Relaxed structures: CaF2

One point defect at a time was put into CaF2: F vacancy (4-fold site); H interstitial. The perfect cell has 24 atoms. Its lattice was held, and the atoms relaxed.

A neutral F vacancy (4-fold site) in CaF2 (Pnma), 24-atom cell, spin-polarized, relaxed in HSE06:
23
Lattice="-5.9604 3.6074 0 5.9604 3.6074 0 0 3.6074 -7.0155" pbc="T T T"
F 0.826 6.291 -6.489
F 0.826 9.942 -6.489
Ca -1.497 6.317 -6.273
Ca 4.463 6.31 -6.273
F -3.087 8.117 -5.888
F 2.869 8.117 -5.878
F -0.084 4.509 -4.607
F -0.084 8.117 -4.649
Ca -4.476 6.313 -4.258
Ca 1.484 6.314 -4.258
F -2.134 6.312 -4.049
F 3.826 6.314 -4.049
F -3.808 4.509 -2.976
F 2.124 4.509 -2.961
Ca -1.481 4.509 -2.759
Ca 4.47 4.509 -2.767
F 0.095 2.665 -2.362
F 0.095 6.353 -2.362
F -2.873 2.697 -1.13
F 3.087 2.714 -1.13
Ca -4.463 4.509 -0.766
Ca 1.505 4.509 -0.736
F -0.836 4.509 -0.546

A neutral F vacancy (4-fold site) in CaF2 (Pnma), 24-atom cell, spin-polarized, relaxed in PBEsol:
23
Lattice="-5.9039 3.5644 0 5.9039 3.5644 0 0 3.5644 -6.9521" pbc="T T T"
F 0.82 6.215 -6.444
F 0.82 9.825 -6.444
Ca -1.478 6.238 -6.199
Ca 4.426 6.238 -6.199
F -3.077 8.02 -5.826
F 2.827 8.02 -5.811
F -0.106 4.455 -4.588
F -0.093 8.02 -4.612
Ca -4.431 6.235 -4.235
Ca 1.473 6.24 -4.235
F -2.112 6.239 -4.001
F 3.792 6.236 -4.001
F -3.771 4.455 -2.954
F 2.09 4.455 -2.948
Ca -1.467 4.455 -2.721
Ca 4.417 4.455 -2.713
F 0.109 2.633 -2.324
F 0.109 6.278 -2.324
F -2.819 2.644 -1.135
F 3.085 2.703 -1.135
Ca -4.423 4.455 -0.775
Ca 1.483 4.455 -0.745
F -0.836 4.455 -0.531

A neutral F vacancy (4-fold site) in CaF2 (Pnma), 24-atom cell, spin-polarized, relaxed in r2SCAN:
23
Lattice="-5.9269 3.5629 0 5.9269 3.5629 0 0 3.5629 -6.9716" pbc="T T T"
F 0.828 6.216 -6.471
F 0.828 9.817 -6.471
Ca -1.476 6.228 -6.201
Ca 4.451 6.242 -6.201
F -3.104 8.016 -5.829
F 2.817 8.016 -5.813
F -0.122 4.454 -4.619
F -0.106 8.016 -4.63
Ca -4.438 6.233 -4.266
Ca 1.489 6.237 -4.266
F -2.114 6.237 -4.001
F 3.813 6.233 -4.001
F -3.792 4.454 -2.97
F 2.101 4.454 -2.969
Ca -1.48 4.454 -2.713
Ca 4.432 4.454 -2.696
F 0.126 2.646 -2.32
F 0.126 6.261 -2.32
F -2.821 2.643 -1.149
F 3.106 2.701 -1.149
Ca -4.448 4.454 -0.789
Ca 1.474 4.454 -0.77
F -0.849 4.454 -0.518

A neutral H interstitial in CaF2 (Pnma), 24-atom cell, spin-polarized, relaxed in HSE06:
25
Lattice="-5.9604 3.6074 0 5.9604 3.6074 0 0 3.6074 -7.0155" pbc="T T T"
F 0.856 6.297 -6.499
F 0.856 9.936 -6.499
Ca -1.495 6.317 -6.257
Ca 4.466 6.31 -6.257
F -3.077 8.117 -5.909
F 2.845 8.117 -5.81
F -0.136 4.509 -4.703
F -0.126 8.117 -4.676
Ca -4.481 6.283 -4.284
Ca 1.479 6.343 -4.284
F -2.148 6.327 -4.053
F 3.813 6.299 -4.053
F -3.802 4.509 -2.979
F 2.026 4.509 -3.035
Ca -1.431 4.509 -2.85
Ca 4.378 4.509 -2.717
F 0.083 2.631 -2.393
F 0.083 6.388 -2.393
F -2.839 2.496 -1.173
F 3.121 2.915 -1.173
H -2.497 4.509 -0.905
Ca -4.615 4.509 -0.822
Ca 1.533 4.509 -0.735
F -0.735 4.509 -0.552
F -0.865 0.902 -0.482

A neutral H interstitial in CaF2 (Pnma), 24-atom cell, spin-polarized, relaxed in PBEsol:
25
Lattice="-5.9039 3.5644 0 5.9039 3.5644 0 0 3.5644 -6.9521" pbc="T T T"
F 0.85 6.221 -6.454
F 0.85 9.818 -6.454
Ca -1.477 6.24 -6.187
Ca 4.427 6.235 -6.187
F -3.072 8.02 -5.818
F 2.813 8.02 -5.764
F -0.147 4.455 -4.667
F -0.139 8.02 -4.649
Ca -4.436 6.215 -4.263
Ca 1.468 6.26 -4.263
F -2.125 6.248 -4.01
F 3.779 6.227 -4.01
F -3.77 4.455 -2.971
F 2.011 4.455 -3.009
Ca -1.432 4.455 -2.794
Ca 4.343 4.455 -2.693
F 0.096 2.602 -2.363
F 0.096 6.309 -2.363
F -2.802 2.483 -1.182
F 3.102 2.864 -1.182
Ca -4.571 4.455 -0.841
H -2.475 4.455 -0.836
Ca 1.521 4.455 -0.747
F -0.868 0.891 -0.479
F -0.725 4.455 -0.537

A neutral H interstitial in CaF2 (Pnma), 24-atom cell, spin-polarized, relaxed in r2SCAN:
25
Lattice="-5.9269 3.5629 0 5.9269 3.5629 0 0 3.5629 -6.9716" pbc="T T T"
F 0.854 6.219 -6.483
F 0.854 9.814 -6.483
Ca -1.476 6.239 -6.191
Ca 4.451 6.231 -6.191
F -3.103 8.016 -5.806
F 2.81 8.016 -5.771
F -0.156 4.454 -4.69
F -0.148 8.016 -4.673
Ca -4.441 6.214 -4.294
Ca 1.486 6.256 -4.294
F -2.124 6.243 -4.011
F 3.803 6.227 -4.011
F -3.78 4.454 -2.986
F 2.018 4.454 -3.026
Ca -1.432 4.454 -2.79
Ca 4.354 4.454 -2.688
F 0.111 2.602 -2.359
F 0.111 6.305 -2.359
F -2.805 2.477 -1.192
F 3.122 2.867 -1.192
Ca -4.602 4.454 -0.861
H -2.506 4.454 -0.836
Ca 1.517 4.454 -0.767
F -0.874 0.891 -0.473
F -0.737 4.454 -0.533
